Crystal record: CsTl2I3 (P-3m1)

This crystal was modelled from CsK2Cl3 (P-3m1) by replacing Cl by I, then replacing K by Tl.

Method
We optimised the atoms and lattice with plane-wave HSE06 in our DFT code, keeping the symmetry. We then ran RPA@r2SCAN (VASP) on the result. For comparison we relaxed it with r2SCAN (our DFT code).

Computing times, on virtual CPUs of a shared AMD EPYC server
Method | k-points | One run
HSE06 (our DFT code) | 5×5×2 | 54 s on 2 CPUs
HSE06 (VASP) | 4×4×2 | not given
r2SCAN (our DFT code) | 5×5×2 | 41 s on 1 CPU
rSCAN (VASP) | 5×5×2 | not given
TM (VASP) | 5×5×2 | not given
PBEsol0 (our DFT code) | 4×4×2 | 44 s on 2 CPUs
RPA@r2SCAN (VASP) | n/a | not given
HSE06+BSE (VASP) | 5×5×2 | not given
One run is the wall time to compute the 6-atom cell from scratch, at fixed geometry with those k-points, plus any analysis of its bands, orbitals and charges, which differs between methods. Semilocal runs correct the energies, forces and stresses of HSE06 (VASP) and PBEsol0 (our DFT code) for a coarse k-mesh, and a single run's time leaves them out. The time of a method with +BSE in its name includes its semilocal bands and screening, but not the run whose gap it borrows. The RPA's time for a cell covers about twenty starts of its program, on the primitive cell and several k-meshes, which count as one run.

Spin-orbit coupling is left out of the properties listed below, though the crystal holds I and Tl. The formation energy's elemental references include the I2 molecule. The RPA's numerical error is about 5 meV per atom in a crystal with a clear gap and 15 in one without, or at times three times that, so it doesn't resolve smaller differences.

Structure
data_CsTl2I3
_symmetry_space_group_name_H-M 'P-3m1'
_symmetry_Int_Tables_number 164
_cell_length_a 5.186
_cell_length_b 5.186
_cell_length_c 12.724
_cell_angle_alpha 90
_cell_angle_beta 90
_cell_angle_gamma 120
loop_
_atom_site_label
_atom_site_fract_x
_atom_site_fract_y
_atom_site_fract_z
I1 0 0 0.5
I2 0.6667 0.3333 0.1892
Tl1 0.3333 0.6667 0.3452
Cs1 0 0 0

Properties
Method | Band gap (eV) | Formation energy (eV/atom) | Volume per atom (Å³) | Harmonic-mean electron mass (m_e)
HSE06 | 3.41 | −1.118 | 49.39 | n/a
r2SCAN | 3.00 | −1.205 | 48.40 | 0.428
RPA@r2SCAN | n/a | −1.207 | n/a | n/a

In HSE06 the gap is indirect; the valence edge is mainly I p and Tl s; the conduction edge is mainly Tl p and I s. Local-orbital LDA in the program SIESTA disagrees on the volume per atom, giving 41.94 Å³. The machine-learned potential PET-OMAD-S disagrees on the volume per atom, giving 44.89 Å³. Excitons were added by the Bethe-Salpeter equation (HSE06+BSE, in VASP), on r2SCAN bands moved rigidly to the gap of HSE06. The equation's k-mesh and limited bands can put its refractive index 5% off, or 10% near the absorption edge. HSE06's gap is often 1 to 3 eV too narrow in a wide-gap crystal, and about 1 eV in a thin film, which puts the excitons too low by as much, and an index up to 15% too high. In HSE06+BSE, the mean refractive index at 589 nm is 2.45.

Stability
At 0 K, HSE06 finds no imaginary vibration at the zone centre.